Relaxed structures: GeBiSbSe4

In a sheet of GeBiSbSe4, a fraction x of the Sb atoms was replaced by As. Every composition used one cell of 21 atoms with 3 of these sites, and the atoms and the in-plane lattice relaxed.

A sheet of GeBiSbSe4, relaxed in r2SCAN (VASP):
21
Lattice="6.0379 3.486 0 -6.0379 3.486 0 0 0 23.4834" pbc="T T F"
Se 0 0 6.351
Se -2.013 3.486 6.351
Se 2.013 3.486 6.351
Ge -2.013 1.162 7.592
Ge 2.013 1.162 7.592
Ge 0 4.648 7.592
Se -4.025 2.324 9.97
Se 0 2.324 9.97
Se 4.025 2.324 9.97
Bi 0 0 11.611
Bi -2.013 3.486 11.611
Bi 2.013 3.486 11.611
Se -2.013 1.162 13.615
Se 2.013 1.162 13.615
Se 0 4.648 13.615
Sb -4.025 2.324 15.506
Sb 0 2.324 15.506
Sb 4.025 2.324 15.506
Se 0 0 17.044
Se -2.013 3.486 17.044
Se 2.013 3.486 17.044

A sheet of GeBiSbSe4, relaxed in PBE (VASP):
21
Lattice="6.1005 3.5221 0 -6.1005 3.5221 0 0 0 23.4834" pbc="T T F"
Se 0 0 6.394
Se -2.033 3.522 6.394
Se 2.033 3.522 6.394
Ge -2.033 1.174 7.645
Ge 2.033 1.174 7.645
Ge 0 4.696 7.645
Se -4.067 2.348 9.944
Se 0 2.348 9.944
Se 4.067 2.348 9.944
Bi 0 0 11.6
Bi -2.033 3.522 11.6
Bi 2.033 3.522 11.6
Se -2.033 1.174 13.591
Se 2.033 1.174 13.591
Se 0 4.696 13.591
Sb -4.067 2.348 15.489
Sb 0 2.348 15.489
Sb 4.067 2.348 15.489
Se 0 0 17.027
Se -2.033 3.522 17.027
Se 2.033 3.522 17.027

A sheet of GeBiSbSe4, relaxed in PBEsol (CP2K):
21
Lattice="6.0545 3.4956 0 -6.0545 3.4956 0 0 0 23.4834" pbc="T T F"
Se 0 0 6.511
Se -2.018 3.496 6.511
Se 2.018 3.496 6.511
Ge -2.018 1.165 7.781
Ge 2.018 1.165 7.781
Ge 0 4.661 7.781
Se -4.036 2.33 9.869
Se 0 2.33 9.869
Se 4.036 2.33 9.869
Bi 0 0 11.558
Bi -2.018 3.496 11.558
Bi 2.018 3.496 11.558
Se -2.018 1.165 13.545
Se 2.018 1.165 13.545
Se 0 4.661 13.545
Sb -4.036 2.33 15.43
Sb 0 2.33 15.43
Sb 4.036 2.33 15.43
Se 0 0 16.995
Se -2.018 3.496 16.995
Se 2.018 3.496 16.995

A sheet of Ge3Bi3Sb2AsSe12, relaxed in r2SCAN (VASP):
21
Lattice="6.0006 3.4645 0 -6.0006 3.4645 0 0 0 23.5283" pbc="T T F"
Se 0 0 6.36
Se -2 3.464 6.36
Se 2 3.464 6.36
Ge -1.995 1.158 7.613
Ge 1.995 1.158 7.613
Ge 0 4.613 7.613
Se -4 2.31 10.015
Se 0 2.31 9.992
Se 4 2.31 10.015
Bi 0 0.002 11.661
Bi -1.999 3.464 11.661
Bi 1.999 3.464 11.661
Se -3.98 4.607 13.674
Se 0 4.643 13.674
Se 3.98 4.607 13.674
Sb -4 2.31 15.448
Sb 4 2.31 15.448
As 0 2.31 15.766
Se 0 0.167 17.038
Se -1.855 3.381 17.038
Se 1.855 3.381 17.038

A sheet of Ge3Bi3Sb2AsSe12, relaxed in PBE (VASP):
21
Lattice="6.0601 3.4988 0 -6.0601 3.4988 0 0 0 23.5283" pbc="T T F"
Se -2.023 3.5 6.395
Se 2.023 3.5 6.395
Se 0 6.995 6.395
Ge -2.015 1.169 7.661
Ge 2.015 1.169 7.661
Ge 0 4.659 7.661
Se -4.04 2.333 9.993
Se 0 2.333 9.983
Se 4.04 2.333 9.993
Bi -2.022 3.5 11.661
Bi 2.022 3.5 11.661
Bi 0 6.995 11.661
Se -4.036 4.663 13.663
Se 0 4.67 13.663
Se 4.036 4.663 13.663
Sb -4.04 2.333 15.457
Sb 4.04 2.333 15.457
As 0 2.333 15.675
Se 0 0.172 17.008
Se -1.871 3.413 17.008
Se 1.871 3.413 17.008

A sheet of Ge3Bi3Sb2AsSe12, relaxed in PBEsol (CP2K):
21
Lattice="6.0112 3.4706 0 -6.0112 3.4706 0 0 0 23.5283" pbc="T T F"
Se -2.007 3.473 6.534
Se 2.007 3.473 6.534
Se 0 6.937 6.534
Ge -2.001 1.159 7.817
Ge 2.001 1.159 7.817
Ge 0 4.624 7.817
Se -4.007 2.314 9.91
Se 0 2.314 9.923
Se 4.007 2.314 9.91
Bi -2.014 3.476 11.62
Bi 2.014 3.476 11.62
Bi 0 6.929 11.62
Se -1.972 1.175 13.623
Se 1.972 1.175 13.623
Se 0 4.59 13.623
Sb -4.007 2.314 15.428
Sb 4.007 2.314 15.428
As 0 2.314 15.501
Se 0 0.182 16.948
Se -1.846 3.379 16.948
Se 1.846 3.379 16.948

A sheet of Ge3Bi3SbAs2Se12, relaxed in r2SCAN (VASP):
21
Lattice="5.9632 3.4428 0 -5.9632 3.4428 0 0 0 23.4487" pbc="T T F"
Se 0 0 6.276
Se -1.988 3.443 6.276
Se 1.988 3.443 6.276
Ge 1.98 1.143 7.542
Ge -1.988 1.157 7.542
Ge 0.008 4.586 7.542
Se -3.975 2.295 9.972
Se 0 2.295 9.972
Se 3.975 2.295 10.009
Bi 0.002 0.001 11.648
Bi -1.988 3.441 11.648
Bi 1.986 3.444 11.648
Se 2.028 1.171 13.67
Se 3.975 4.544 13.67
Se -0.04 4.613 13.67
Sb 3.975 2.295 15.229
As -3.975 2.295 15.675
As 0 2.295 15.675
Se 0.267 0.154 16.985
Se -1.988 3.135 16.985
Se 1.721 3.597 16.985

A sheet of Ge3Bi3SbAs2Se12, relaxed in PBE (VASP):
21
Lattice="6.0161 3.4734 0 -6.0161 3.4734 0 0 0 23.4487" pbc="T T F"
Se -2.005 3.477 6.361
Se 2.009 3.471 6.361
Se 6.013 3.471 6.361
Ge -2.005 1.165 7.64
Ge 1.999 1.154 7.64
Ge 0.006 4.628 7.64
Se -4.011 2.316 9.954
Se 0 2.316 9.954
Se 4.011 2.316 9.974
Bi 0 0 11.648
Bi -2.005 3.474 11.648
Bi 2.006 3.473 11.648
Se 2.022 1.168 13.662
Se -0.017 4.641 13.662
Se 4.011 4.612 13.662
Sb 4.011 2.316 15.344
As -4.011 2.316 15.532
As 0 2.316 15.532
Se 0.216 0.125 16.891
Se -2.005 3.224 16.891
Se 1.789 3.598 16.891

A sheet of Ge3Bi3SbAs2Se12, relaxed in PBEsol (CP2K):
21
Lattice="5.9599 3.441 0 -5.9599 3.441 0 0 0 23.4487" pbc="T T F"
Se -1.987 3.446 6.485
Se 1.991 3.439 6.485
Se 5.956 3.439 6.485
Ge 1.983 1.145 7.784
Ge -1.987 1.151 7.784
Ge 0.004 4.586 7.784
Se -3.973 2.294 9.89
Se 0 2.294 9.89
Se 3.973 2.294 9.885
Bi -1.987 3.449 11.614
Bi 1.993 3.437 11.614
Bi 5.953 3.437 11.614
Se 1.97 1.137 13.636
Se -1.987 1.166 13.636
Se 0.017 4.578 13.636
As -3.973 2.294 15.402
As 0 2.294 15.402
Sb 3.973 2.294 15.387
Se 0.199 0.115 16.827
Se -1.987 3.211 16.827
Se 1.788 3.556 16.827

A sheet of GeBiAsSe4, relaxed in r2SCAN (VASP):
21
Lattice="5.8769 3.393 0 -5.8769 3.393 0 0 0 23.3691" pbc="T T F"
Se 0 0 6.148
Se -1.959 3.393 6.148
Se 1.959 3.393 6.148
Ge -1.959 1.131 7.448
Ge 1.959 1.131 7.448
Ge 0 4.524 7.448
Se -3.918 2.262 10.004
Se 0 2.262 10.004
Se 3.918 2.262 10.004
Bi 0 0 11.703
Bi -1.959 3.393 11.703
Bi 1.959 3.393 11.703
Se -1.959 1.131 13.749
Se 1.959 1.131 13.749
Se 0 4.524 13.749
As -3.918 2.262 15.466
As 0 2.262 15.466
As 3.918 2.262 15.466
Se 0 0 16.838
Se -1.959 3.393 16.838
Se 1.959 3.393 16.838

A sheet of GeBiAsSe4, relaxed in PBE (VASP):
21
Lattice="5.9474 3.4337 0 -5.9474 3.4337 0 0 0 23.3691" pbc="T T F"
Se 0 0 6.263
Se -1.982 3.434 6.263
Se 1.982 3.434 6.263
Ge -1.982 1.145 7.565
Ge 1.982 1.145 7.565
Ge 0 4.578 7.565
Se -3.965 2.289 9.95
Se 0 2.289 9.95
Se 3.965 2.289 9.95
Bi 0 0 11.664
Bi -1.982 3.434 11.664
Bi 1.982 3.434 11.664
Se -1.982 1.145 13.704
Se 1.982 1.145 13.704
Se 0 4.578 13.704
As -3.965 2.289 15.421
As 0 2.289 15.421
As 3.965 2.289 15.421
Se 0 0 16.79
Se -1.982 3.434 16.79
Se 1.982 3.434 16.79

A sheet of GeBiAsSe4, relaxed in PBEsol (CP2K):
21
Lattice="5.9021 3.4076 0 -5.9021 3.4076 0 0 0 23.3691" pbc="T T F"
Se 0 0 6.422
Se -1.967 3.408 6.422
Se 1.967 3.408 6.422
Ge -1.967 1.136 7.74
Ge 1.967 1.136 7.74
Ge 0 4.543 7.74
Se -3.935 2.272 9.864
Se 0 2.272 9.864
Se 3.935 2.272 9.864
Bi 0 0 11.613
Bi -1.967 3.408 11.613
Bi 1.967 3.408 11.613
Se -1.967 1.136 13.655
Se 1.967 1.136 13.655
Se 0 4.543 13.655
As -3.935 2.272 15.339
As 0 2.272 15.339
As 3.935 2.272 15.339
Se 0 0 16.723
Se -1.967 3.408 16.723
Se 1.967 3.408 16.723
